Relaxed structures: Mg3Zn5S8

One point defect at a time was put into Mg3Zn5S8: Zn vacancy (site 3 of 5); S interstitial. The perfect cell has 48 atoms. Its lattice was held, and the atoms relaxed.

Mg3Zn5S8 (P3m1), relaxed in r2SCAN+rVV10:
{"group": "P3m1", "cell": {"a": 3.864, "c": 25.342}, "sites": [["Mg", "1b", "1/3", "2/3", 0.7464], ["Mg", "1c", "2/3", "1/3", 0.2515], ["Mg", "1c", "2/3", "1/3", 0.8778], ["S", "1a", 0, 0, 0.0957], ["S", "1a", 0, 0, 0.5905], ["S", "1b", "1/3", "2/3", 0.2168], ["S", "1b", "1/3", "2/3", 0.4696], ["S", "1b", "1/3", "2/3", 0.8427], ["S", "1c", "2/3", "1/3", 0.3481], ["S", "1c", "2/3", "1/3", 0.7116], ["S", "1c", "2/3", "1/3", 0.9743], ["Zn", "1a", 0, 0, 0.004], ["Zn", "1a", 0, 0, 0.4987], ["Zn", "1b", "1/3", "2/3", 0.1249], ["Zn", "1b", "1/3", "2/3", 0.3779], ["Zn", "1c", "2/3", "1/3", 0.6198]]}

A neutral Zn vacancy (site 3 of 5) in Mg3Zn5S8 (P3m1), 48-atom cell, relaxed in r2SCAN:
{"group": "P31m", "cell": {"a": 6.717, "c": 25.418}, "sites": [["Mg", "1a", 0, 0, 0.2544], ["Mg", "2b", "1/3", "2/3", 0.2542], ["Mg", "3c", 0, 0.6667, 0.7463], ["Mg", "3c", 0, 0.6668, 0.1224], ["S", "1a", 0, 0, 0.1581], ["S", "1a", 0, 0, 0.5323], ["S", "1a", 0, 0, 0.7821], ["S", "2b", "1/3", "2/3", 0.1579], ["S", "2b", "1/3", "2/3", 0.5297], ["S", "2b", "1/3", "2/3", 0.7823], ["S", "3c", 0, 0.3327, 0.4105], ["S", "3c", 0, 0.3333, 0.9038], ["S", "3c", 0, 0.6557, 0.6501], ["S", "3c", 0, 0.6663, 0.2893], ["S", "3c", 0, 0.6667, 0.0259], ["Zn", "1a", 0, 0, 0.8735], ["Zn", "2b", "1/3", "2/3", 0.6223], ["Zn", "2b", "1/3", "2/3", 0.8738], ["Zn", "3c", 0, 0.3271, 0.5035], ["Zn", "3c", 0, 0.3333, 0.9954], ["Zn", "3c", 0, 0.6669, 0.3813]]}

A neutral Zn vacancy (site 3 of 5) in Mg3Zn5S8 (P3m1), 48-atom cell, relaxed in PBEsol:
{"group": "P31m", "cell": {"a": 6.682, "c": 25.335}, "sites": [["Mg", "1a", 0, 0, 0.255], ["Mg", "2b", "1/3", "2/3", 0.2547], ["Mg", "3c", 0, 0.6669, 0.1218], ["Mg", "3c", 0, 0.6671, 0.7451], ["S", "1a", 0, 0, 0.1583], ["S", "1a", 0, 0, 0.5343], ["S", "1a", 0, 0, 0.7821], ["S", "2b", "1/3", "2/3", 0.1581], ["S", "2b", "1/3", "2/3", 0.53], ["S", "2b", "1/3", "2/3", 0.782], ["S", "3c", 0, 0.3325, 0.4115], ["S", "3c", 0, 0.3334, 0.9032], ["S", "3c", 0, 0.6615, 0.6487], ["S", "3c", 0, 0.6663, 0.2907], ["S", "3c", 0, 0.6667, 0.0249], ["Zn", "1a", 0, 0, 0.8732], ["Zn", "2b", "1/3", "2/3", 0.6226], ["Zn", "2b", "1/3", "2/3", 0.8733], ["Zn", "3c", 0, 0.326, 0.5043], ["Zn", "3c", 0, 0.3334, 0.9947], ["Zn", "3c", 0, 0.6667, 0.3824]]}

A neutral Zn vacancy (site 3 of 5) in Mg3Zn5S8 (P3m1), 48-atom cell, relaxed in r2SCAN+rVV10:
{"group": "P31m", "cell": {"a": 6.693, "c": 25.342}, "sites": [["Mg", "1a", 0, 0, 0.2547], ["Mg", "2b", "1/3", "2/3", 0.2544], ["Mg", "3c", 0, 0.6669, 0.1222], ["Mg", "3c", 0, 0.6675, 0.7456], ["S", "1a", 0, 0, 0.1583], ["S", "1a", 0, 0, 0.5339], ["S", "1a", 0, 0, 0.782], ["S", "2b", "1/3", "2/3", 0.158], ["S", "2b", "1/3", "2/3", 0.5299], ["S", "2b", "1/3", "2/3", 0.7817], ["S", "3c", 0, 0.3324, 0.4112], ["S", "3c", 0, 0.3335, 0.9035], ["S", "3c", 0, 0.6614, 0.6492], ["S", "3c", 0, 0.6663, 0.2899], ["S", "3c", 0, 0.6668, 0.0256], ["Zn", "1a", 0, 0, 0.8734], ["Zn", "2b", "1/3", "2/3", 0.6226], ["Zn", "2b", "1/3", "2/3", 0.8733], ["Zn", "3c", 0, 0.3263, 0.5042], ["Zn", "3c", 0, 0.3335, 0.995], ["Zn", "3c", 0, 0.6666, 0.3819]]}

A neutral S interstitial in Mg3Zn5S8 (P3m1), 48-atom cell, relaxed in r2SCAN:
49
Lattice="0 -6.7175 0 -5.8175 3.3587 0 0 0 -25.4184" pbc="T T T"
Zn -1.818 -3.355 -25.354
Zn -3.774 -0.001 -25.351
Zn -5.707 -3.358 -25.341
S -5.684 -3.364 -23.024
S -1.782 -3.342 -23.042
S -3.765 0.009 -23.037
Zn -3.707 -4.46 -22.32
Zn -5.684 -1.137 -22.27
Zn -1.833 -1.1 -22.3
S -3.643 -4.456 -20.014
S -1.843 -1.085 -19.985
S -5.662 -1.149 -19.94
Mg -5.649 1.161 -19.301
Mg -1.783 -5.603 -18.983
Mg -3.72 -2.256 -19.031
S -5.586 2.105 -17.056
S -1.046 -2.874 -16.793
S -4.135 -2.123 -16.559
S -2.161 0.984 -16.501
Zn -0.248 -4.721 -15.675
Zn -3.795 -4.336 -15.695
Zn -2.287 -1.156 -15.653
S -0.087 -4.498 -13.386
S -2.009 -1.151 -13.381
S -3.956 2.232 -13.407
Zn -3.951 -0.018 -12.675
Zn -0.072 -0.01 -12.658
Zn -2.017 -3.386 -12.64
S -3.939 -0.012 -10.352
S -1.999 -3.375 -10.327
S -0.058 -0.019 -10.339
Zn -0.055 -2.255 -9.599
Zn -3.938 -2.25 -9.604
Zn -1.997 1.101 -9.602
S -0.023 -2.25 -7.281
S -3.904 -2.247 -7.287
S -1.964 1.107 -7.285
Mg -0.023 -4.49 -6.412
Mg -1.962 -1.13 -6.413
Mg -3.898 2.231 -6.415
S -3.826 -4.481 -3.992
S -5.768 -1.125 -3.988
S -1.892 -1.123 -3.99
Mg -1.888 -5.603 -3.107
Mg -3.827 -2.244 -3.107
Mg -5.765 1.117 -3.119
S -1.831 -5.599 -0.676
S -3.769 -2.241 -0.677
S -5.706 1.126 -0.69

A neutral S interstitial in Mg3Zn5S8 (P3m1), 48-atom cell, relaxed in PBEsol:
49
Lattice="0 -6.6815 0 -5.7864 3.3408 0 0 0 -25.3355" pbc="T T T"
Zn -1.797 -3.339 -25.251
Zn -3.741 0 -25.252
Zn -5.663 -3.341 -25.24
S -3.73 0.005 -22.951
S -5.638 -3.352 -22.936
S -1.759 -3.332 -22.95
Zn -3.677 -4.444 -22.231
Zn -5.636 -1.135 -22.189
Zn -1.806 -1.1 -22.223
S -3.603 -4.46 -19.935
S -5.593 -1.164 -19.876
S -1.812 -1.09 -19.924
Mg -5.605 1.134 -19.204
Mg -1.734 -5.586 -18.907
Mg -3.663 -2.273 -18.944
S -5.63 2.183 -16.97
S -1.069 -2.876 -16.816
S -4.131 -2.108 -16.489
S -2.189 1.008 -16.443
Zn -0.274 -4.67 -15.625
Zn -3.811 -4.3 -15.635
Zn -2.256 -1.143 -15.622
S -0.098 -4.468 -13.351
S -2.002 -1.147 -13.358
S -3.946 2.221 -13.36
Zn -3.934 -0.019 -12.651
Zn -2.018 -3.365 -12.608
Zn -0.083 -0.007 -12.628
S -1.996 -3.355 -10.308
S -3.924 -0.014 -10.339
S -0.068 -0.017 -10.323
Zn -3.926 -2.238 -9.593
Zn -0.06 -2.243 -9.59
Zn -1.995 1.095 -9.591
S -3.892 -2.236 -7.29
S -0.03 -2.239 -7.287
S -1.962 1.1 -7.289
Mg -0.031 -4.466 -6.398
Mg -1.959 -1.126 -6.4
Mg -3.886 2.218 -6.401
S -3.802 -4.456 -3.982
S -5.734 -1.118 -3.978
S -1.879 -1.115 -3.98
Mg -1.875 -5.571 -3.078
Mg -3.804 -2.231 -3.078
Mg -5.732 1.113 -3.09
S -5.664 1.118 -0.664
S -1.808 -5.57 -0.649
S -3.735 -2.23 -0.65

A neutral S interstitial in Mg3Zn5S8 (P3m1), 48-atom cell, relaxed in r2SCAN+rVV10:
49
Lattice="0 -6.6932 0 -5.7965 3.3466 0 0 0 -25.3422" pbc="T T T"
Zn -5.69 -3.34 -25.258
Zn -1.817 -3.338 -25.27
Zn -3.764 0.006 -25.269
S -1.781 -3.328 -22.964
S -3.754 0.013 -22.963
S -5.667 -3.349 -22.95
Zn -3.701 -4.443 -22.243
Zn -5.666 -1.129 -22.201
Zn -1.828 -1.093 -22.23
S -3.64 -4.45 -19.941
S -5.637 -1.149 -19.881
S -1.837 -1.083 -19.923
Mg -5.639 1.148 -19.209
Mg -3.705 -2.254 -18.967
Mg -1.773 -5.582 -18.926
S -5.61 2.139 -16.967
S -1.044 -2.891 -16.789
S -4.121 -2.11 -16.506
S -2.179 0.994 -16.457
Zn -0.256 -4.706 -15.628
Zn -3.792 -4.31 -15.641
Zn -2.257 -1.15 -15.623
S -0.079 -4.485 -13.351
S -1.987 -1.155 -13.357
S -3.933 2.219 -13.363
Zn -3.922 -0.026 -12.651
Zn -2.001 -3.378 -12.606
Zn -0.063 -0.015 -12.625
S -1.983 -3.366 -10.302
S -3.915 -0.018 -10.334
S -0.051 -0.023 -10.315
Zn -0.044 -2.252 -9.58
Zn -3.916 -2.246 -9.584
Zn -1.983 1.092 -9.582
S -3.885 -2.242 -7.274
S -0.017 -2.246 -7.27
S -1.952 1.1 -7.272
Mg -0.018 -4.477 -6.394
Mg -1.949 -1.13 -6.396
Mg -3.88 2.22 -6.398
S -3.814 -4.462 -3.98
S -5.749 -1.118 -3.977
S -1.887 -1.116 -3.979
Mg -1.883 -5.579 -3.091
Mg -3.815 -2.233 -3.091
Mg -5.747 1.116 -3.103
S -1.828 -5.573 -0.667
S -3.759 -2.227 -0.668
S -5.691 1.127 -0.681
